Trigonal Sn2BeCd3Se6 from first principles

This crystal was modelled from Mg2BeCd3Te6 (P3m1; itself made from CdTe by substitution) by replacing Te by Se, then replacing Mg by Sn.

We optimised the atoms and lattice with plane-wave HSE06 in VASP, keeping the symmetry. For comparison we relaxed it with r2SCAN (VASP) and the machine-learned potential PET-MAD-S 1.6.

Computing times, on virtual CPUs of a shared AMD EPYC server
Method | k-points | One run
HSE06 (VASP) | 4×4×1 | not given
r2SCAN (VASP) | 7×7×1 | not given
rSCAN (GPAW) | 7×7×1 | 14 min on 6 CPUs
B3LYP (VASP) | 4×4×1 | not given
PET-MAD-S 1.6 | n/a | under 1 s on 1 CPU
One run is the wall time to compute the 12-atom cell from scratch, at fixed geometry with those k-points, plus any analysis of its bands, orbitals and charges, which differs between methods. Semilocal runs correct the energies, forces and stresses of HSE06 (VASP) for a coarse k-mesh, and a single run's time leaves them out.

A machine-learned potential finds that this structure, once disturbed, distorts and gains at least 86 meV per atom. The HSE06 k-mesh is coarse, which can put its gap about 0.05 eV off.

Property | HSE06 | r2SCAN | PET-MAD-S 1.6
Band gap (eV) | 0.79 | 0.25 | n/a
Formation energy (eV/atom) | −0.477 | −0.484 | −0.506
Volume per atom (Å³) | 29.40 | 29.32 | 29.02
Harmonic-mean electron mass (m_e) | 0.678 | n/a | n/a
Harmonic-mean hole mass (m_e) | 0.44 | n/a | n/a

In HSE06 the gap is indirect; the valence edge is mainly Se p; the conduction edge is mainly Sn p and Se p. The hybrid B3LYP in the program VASP disagrees on the band gap, giving 1.29 eV.

At 0 K, PET-MAD-S 1.6 finds it unstable, with imaginary vibration at the zone centre (down to 32i cm⁻¹).

The crystal is trigonal (P3m1). Its primitive cell in extended XYZ format, in Å:
12
Lattice="-2.0931 3.6254 0 -2.0931 -3.6254 0 0 0 23.2453" pbc="T T T"
Be -2.093 -1.208 15.576
Sn 0 0 11.776
Sn -2.093 1.208 19.296
Cd 0 0 0.246
Cd -2.093 -1.208 3.908
Cd -2.093 1.208 7.576
Se 0 0 2.965
Se -2.093 -1.208 6.635
Se -2.093 1.208 10.319
Se 0 0 15.038
Se -2.093 -1.208 17.829
Se -2.093 1.208 22.498